Crystal record: NbWTe4 (P-3m1)

This crystal was derived from NbWS4 (P-3m1; itself made from WS2 by substitution) by replacing S by Te.

VASP relaxed the cell in rev-vdW-DF2, with PBE PAW potentials (Nb_sv, Te, W_sv), a 520 eV cutoff, Gaussian smearing of 0.1 eV. A copy was also relaxed with LDA (GPAW).

Computing times, on virtual CPUs of a shared server
Method | k-points | One run
rev-vdW-DF2 (VASP) | 10×10×1 | not given
LDA (GPAW) | 10×10×1 | 93 s on 2 CPUs
SCAN (VASP) | 10×10×1 | not given
One run is the wall time to compute the 12-atom cell from scratch, at fixed geometry with those k-points, plus any analysis of its bands, orbitals and charges, which differs between methods.

The density of states is a broadened average over interpolated bands, and can be 20% or more from the value at the Fermi level itself. The orbitals' densities at the program's own Fermi level add up to more than the rev-vdW-DF2 density of states. Two such values in three are over 10% too low, and some by half.

Property | rev-vdW-DF2 | LDA
Formation energy (eV/atom) | −0.235 | −0.286
Volume per atom (Å³) | 26.05 | 24.25
Density of states within 0.4 eV of E_F (states/eV per atom) | 0.46 | 0.44

It has no band gap in rev-vdW-DF2, and the states at the Fermi level are mainly Nb d and Te p.

data_NbWTe4
_symmetry_space_group_name_H-M 'P-3m1'
_symmetry_Int_Tables_number 164
_cell_length_a 3.598
_cell_length_b 3.598
_cell_length_c 27.892
_cell_angle_alpha 90
_cell_angle_beta 90
_cell_angle_gamma 120
loop_
_atom_site_label
_atom_site_fract_x
_atom_site_fract_y
_atom_site_fract_z
Te1 0.3333 0.6667 0.3075
Te2 0.6667 0.3333 0.0608
Te3 0.3333 0.6667 0.4415
Te4 0.6667 0.3333 0.1898
Nb1 0.6667 0.3333 0.3745
W1 0.3333 0.6667 0.1254